Relaxed structures: Ge

In pure Ge, one Ge atom in 54 was replaced by Br or Ru. All runs used one cell of 54 atoms, in which the atoms and the lattice relaxed.

Br substituting for Ge in Ge (Fd-3m), 1 in 54, relaxed in r2SCAN:
{"group": "F-43m", "cell": {"a": 17.142}, "sites": [["Br", "4d", 0.25, 0.25, 0.75], ["Ge", "4b", 0, 0, 0.5], ["Ge", "16e", 0.0832, 0.0832, 0.4168], ["Ge", "16e", 0.0835, 0.0835, 0.0835], ["Ge", "16e", 0.1564, 0.1564, 0.8436], ["Ge", "16e", 0.1667, 0.1667, 0.1667], ["Ge", "24f", 0, 0, 0.1659], ["Ge", "24g", 0.0839, 0.25, 0.25], ["Ge", "48h", 0.0008, 0.167, 0.333], ["Ge", "48h", 0.082, 0.082, 0.7488]]}

Br substituting for Ge in Ge (Fd-3m), 1 in 54, relaxed in PBEsol:
{"group": "F-43m", "cell": {"a": 17.136}, "sites": [["Br", "4d", 0.25, 0.25, 0.75], ["Ge", "4b", 0, 0, 0.5], ["Ge", "16e", 0.0831, 0.0831, 0.4169], ["Ge", "16e", 0.0836, 0.0836, 0.0836], ["Ge", "16e", 0.1569, 0.1569, 0.8431], ["Ge", "16e", 0.1667, 0.1667, 0.1667], ["Ge", "24f", 0, 0, 0.1657], ["Ge", "24g", 0.0839, 0.25, 0.25], ["Ge", "48h", 0.001, 0.1669, 0.3331], ["Ge", "48h", 0.0819, 0.0819, 0.7486]]}

Br substituting for Ge in Ge (Fd-3m), 1 in 54, relaxed in r2SCAN+D3(BJ):
{"group": "F-43m", "cell": {"a": 17.066}, "sites": [["Br", "4d", 0.25, 0.25, 0.75], ["Ge", "4b", 0, 0, 0.5], ["Ge", "16e", 0.0832, 0.0832, 0.4168], ["Ge", "16e", 0.0835, 0.0835, 0.0835], ["Ge", "16e", 0.1564, 0.1564, 0.8436], ["Ge", "16e", 0.1667, 0.1667, 0.1667], ["Ge", "24f", 0, 0, 0.1659], ["Ge", "24g", 0.0838, 0.25, 0.25], ["Ge", "48h", 0.0008, 0.167, 0.333], ["Ge", "48h", 0.082, 0.082, 0.7487]]}

Ru substituting for Ge in Ge (Fd-3m), 1 in 54, relaxed in r2SCAN:
{"group": "F-43m", "cell": {"a": 17.002}, "sites": [["Ge", "4b", 0, 0, 0.5], ["Ge", "16e", 0.0833, 0.0833, 0.4167], ["Ge", "16e", 0.0835, 0.0835, 0.0835], ["Ge", "16e", 0.1668, 0.1668, 0.1668], ["Ge", "16e", 0.1691, 0.1691, 0.8309], ["Ge", "24f", 0, 0, 0.1664], ["Ge", "24g", 0.0832, 0.25, 0.25], ["Ge", "48h", 0, 0.1665, 0.3335], ["Ge", "48h", 0.0837, 0.0837, 0.7497], ["Ru", "4d", 0.25, 0.25, 0.75]]}

Ru substituting for Ge in Ge (Fd-3m), 1 in 54, relaxed in PBEsol:
{"group": "F-43m", "cell": {"a": 16.999}, "sites": [["Ge", "4b", 0, 0, 0.5], ["Ge", "16e", 0.0833, 0.0833, 0.4167], ["Ge", "16e", 0.0835, 0.0835, 0.0835], ["Ge", "16e", 0.1668, 0.1668, 0.1668], ["Ge", "16e", 0.1696, 0.1696, 0.8304], ["Ge", "24f", 0, 0, 0.1664], ["Ge", "24g", 0.0831, 0.25, 0.25], ["Ge", "48h", 0, 0.1665, 0.6665], ["Ge", "48h", 0.0838, 0.0838, 0.7498], ["Ru", "4d", 0.25, 0.25, 0.75]]}

Ru substituting for Ge in Ge (Fd-3m), 1 in 54, relaxed in r2SCAN+D3(BJ):
{"group": "F-43m", "cell": {"a": 16.929}, "sites": [["Ge", "4b", 0, 0, 0.5], ["Ge", "16e", 0.0833, 0.0833, 0.4167], ["Ge", "16e", 0.0835, 0.0835, 0.0835], ["Ge", "16e", 0.1668, 0.1668, 0.1668], ["Ge", "16e", 0.169, 0.169, 0.831], ["Ge", "24f", 0, 0, 0.1664], ["Ge", "24g", 0.0832, 0.25, 0.25], ["Ge", "48h", 0, 0.1665, 0.3335], ["Ge", "48h", 0.0837, 0.0837, 0.7497], ["Ru", "4d", 0.25, 0.25, 0.75]]}
